Relaxed structures: YCu2GeP

In YCu2GeP, every Y atom was replaced by Sc, Nd or Lu. Each began in the structure of YCu2GeP, and the atoms and the lattice relaxed within its symmetry.

YCu2GeP (I4mm), relaxed in PBEsol (our DFT code):
{"group": "I4mm", "cell": {"a": 3.921, "c": 10.114}, "sites": [["Cu", "4b", 0, 0.5, 0.2549], ["Ge", "2a", 0, 0, 0.6175], ["P", "2a", 0, 0, 0.3813], ["Y", "2a", 0, 0, 0.9976]]}

YCu2GeP (I4mm), relaxed in MS-B86bl (VASP):
{"group": "I4mm", "cell": {"a": 3.968, "c": 10.121}, "sites": [["Cu", "4b", 0, 0.5, 0.2537], ["Ge", "2a", 0, 0, 0.6198], ["P", "2a", 0, 0, 0.3815], ["Y", "2a", 0, 0, 0.9976]]}

ScCu2GeP (I4mm), relaxed in r2SCAN (VASP):
{"group": "I4mm", "cell": {"a": 3.808, "c": 10.267}, "sites": [["Cu", "4b", 0, 0.5, 0.2555], ["Ge", "2a", 0, 0, 0.6127], ["P", "2a", 0, 0, 0.3869], ["Sc", "2a", 0, 0, 0.9957]]}

ScCu2GeP (I4mm), relaxed in MS-B86bl (VASP):
{"group": "I4mm", "cell": {"a": 3.787, "c": 10.424}, "sites": [["Cu", "4b", 0, 0.5, 0.2554], ["Ge", "2a", 0, 0, 0.6137], ["P", "2a", 0, 0, 0.3876], ["Sc", "2a", 0, 0, 0.994]]}

NdCu2GeP (I4mm), spin-polarized, relaxed in r2SCAN (VASP):
{"group": "I4mm", "cell": {"a": 4.104, "c": 9.919}, "sites": [["Cu", "4b", 0, 0.5, 0.2532], ["Ge", "2a", 0, 0, 0.6213], ["Nd", "2a", 0, 0, 0.9991], ["P", "2a", 0, 0, 0.3793]]}

NdCu2GeP (I4mm), spin-polarized, relaxed in MS-B86bl (VASP):
{"group": "I4mm", "cell": {"a": 4.076, "c": 9.915}, "sites": [["Cu", "4b", 0, 0.5, 0.2535], ["Ge", "2a", 0, 0, 0.6223], ["Nd", "2a", 0, 0, 0.998], ["P", "2a", 0, 0, 0.379]]}

LuCu2GeP (I4mm), unstable to distortion according to a learned potential, relaxed in r2SCAN (VASP):
{"group": "I4mm", "cell": {"a": 3.892, "c": 10.22}, "sites": [["Cu", "4b", 0, 0.5, 0.2546], ["Ge", "2a", 0, 0, 0.616], ["Lu", "2a", 0, 0, 0.997], ["P", "2a", 0, 0, 0.384]]}

LuCu2GeP (I4mm), unstable to distortion according to a learned potential, relaxed in MS-B86bl (VASP):
{"group": "I4mm", "cell": {"a": 3.868, "c": 10.296}, "sites": [["Cu", "4b", 0, 0.5, 0.2545], ["Ge", "2a", 0, 0, 0.617], ["Lu", "2a", 0, 0, 0.9955], ["P", "2a", 0, 0, 0.3847]]}

ScCu2GeP (I4mm), held on the lattice of YCu2GeP, relaxed in PBEsol (our DFT code):
{"group": "I4mm", "cell": {"a": 3.921, "c": 10.114}, "sites": [["Cu", "4b", 0, 0.5, 0.2558], ["Ge", "2a", 0, 0, 0.6145], ["P", "2a", 0, 0, 0.3825], ["Sc", "2a", 0, 0, 0.9976]]}

ScCu2GeP (I4mm), held on the lattice of YCu2GeP, relaxed in r2SCAN (VASP):
{"group": "I4mm", "cell": {"a": 3.977, "c": 10.078}, "sites": [["Cu", "4b", 0, 0.5, 0.2546], ["Ge", "2a", 0, 0, 0.6146], ["P", "2a", 0, 0, 0.382], ["Sc", "2a", 0, 0, 0.0005]]}

ScCu2GeP (I4mm), held on the lattice of YCu2GeP, relaxed in MS-B86bl (VASP):
{"group": "I4mm", "cell": {"a": 3.968, "c": 10.121}, "sites": [["Cu", "4b", 0, 0.5, 0.2546], ["Ge", "2a", 0, 0, 0.6159], ["P", "2a", 0, 0, 0.3824], ["Sc", "2a", 0, 0, 0.9987]]}
